Crystal record: BaPr2FeTe5 (I4/mcm)

The starting structure is that of BaPr2CoS5 (I4/mcm), with Co replaced by Fe, and S replaced by Te.

Method
VASP relaxed the atoms and the lattice in PBE, with PBE PAW potentials (Fe_pv, Te, Ba_sv_GW, Pr_3), a 520 eV cutoff, Gaussian smearing of 0.05 eV and 4×4×4 k-points along the computed cell's own vectors. The spins are collinear and spin–orbit coupling is left out, so no moment has an orbital part. An atom's moment is the part within a sphere round it, so the atoms' moments needn't add up to the cell's. In a test, such moments on V to Ni lay typically 0.2 to 0.4 μB from measured ordered moments. In a test, a search of spin orders like the one below ended with antiparallel spins for three in four known antiferromagnets, and with parallel ones for seven in eight ferromagnets.

Computing times, on virtual CPUs of a shared Intel Xeon server
Method | k-points | Work | Runs | Total CPU time
PBE (VASP) | 4×4×4 | 1 cell of 18 atoms, relaxed | 6 | 5.4 h
A total includes any relaxation, mostly from another method's geometry, and further runs for band edges, spin states, other properties or references, whose cells and meshes can differ.

The 4f electrons of Pr are frozen in the core, as in Pr³⁺, so no computed moment includes theirs. By Hund's rules the free ion has 3.2 μB, from spin and orbit together, and a crystal's field can lower that. The PBE formation energy is against the pure elements, each relaxed by the same method. It includes the fitted corrections of Wang et al. (2021) that the Materials Project uses: −0.422 eV for each Te. In a test on known compounds, such values lay typically 0.05 eV per atom from measured enthalpies, and over 0.18 in one case of ten. It doesn't show whether the crystal is stable against other compounds.

Structure
The crystal is tetragonal, I4/mcm (No. 140), with a = 8.789 Å, c = 15.158 Å. These and the sites are of the conventional cell, and the computed one has 18 atoms.

Element | Site | Position | Spin moment in PBE, without the 4f electrons of Pr (μB)
Fe | 4b | 0, 1/2, 1/4 | 3.09
Te | 16l | 0.3470, 0.1530, 0.1368 | 0.08
Te | 4c | 0, 0, 0 | 0.06
Ba | 4a | 0, 0, 1/4 | 0.00
Pr | 8h | 0.1526, 0.3474, 0 | 0.03

Results
Net spin moment of the 18-atom cell, without the 4f electrons of Pr: PBE gives 8.00 μB
Formation energy: PBE gives −1.381 eV/atom
Volume: PBE gives 32.52 Å³ per atom

In PBE the state given has parallel spins, and no gap or one of under 0.1 eV. Its spins started with sizes of 5 μB on Fe. The crystal was first relaxed from a start with parallel spins, and one other pattern of signs was then tried at that geometry. The first state is the one given. The other had antiparallel spins that cancel, and lay 64 meV per atom of Fe above it. An order that wasn't tried may lie lower. The relaxation kept the symmetry of the atoms and their starting spins. Any distortions of under 0.02 Å were then averaged out.